Relaxed structures: HfZrGe2O8

In HfZrGe2O8, every Ge atom was replaced by Si or Ti. Each began in the structure of HfZrGe2O8, and the atoms and the lattice relaxed within its symmetry.

HfZrSi2O8 (I-4), relaxed in PBEsol (VASP):
{"group": "I-4", "cell": {"a": 4.726, "c": 10.414}, "sites": [["Hf", "2b", 0, 0, 0.5], ["O", "8g", 0.1581, 0.7606, 0.3293], ["O", "8g", 0.1612, 0.2606, 0.922], ["Si", "2a", 0, 0, 0], ["Si", "2c", 0, 0.5, 0.25], ["Zr", "2d", 0, 0.5, 0.75]]}

HfZrTi2O8 (I-4), unstable to distortion according to a learned potential, relaxed in PBEsol (VASP):
{"group": "I-4", "cell": {"a": 4.936, "c": 10.37}, "sites": [["Hf", "2b", 0, 0, 0.5], ["O", "8g", 0.1853, 0.7671, 0.3382], ["O", "8g", 0.1887, 0.2663, 0.9131], ["Ti", "2a", 0, 0, 0], ["Ti", "2c", 0, 0.5, 0.25], ["Zr", "2d", 0, 0.5, 0.75]]}

HfZrSi2O8 (I-4), held on the lattice of HfZrGe2O8, relaxed in PBEsol (VASP):
{"group": "I-4", "cell": {"a": 4.856, "c": 10.486}, "sites": [["Hf", "2b", 0, 0, 0.5], ["O", "8g", 0.1558, 0.761, 0.3277], ["O", "8g", 0.1591, 0.2609, 0.9237], ["Si", "2a", 0, 0, 0], ["Si", "2c", 0, 0.5, 0.25], ["Zr", "2d", 0, 0.5, 0.75]]}
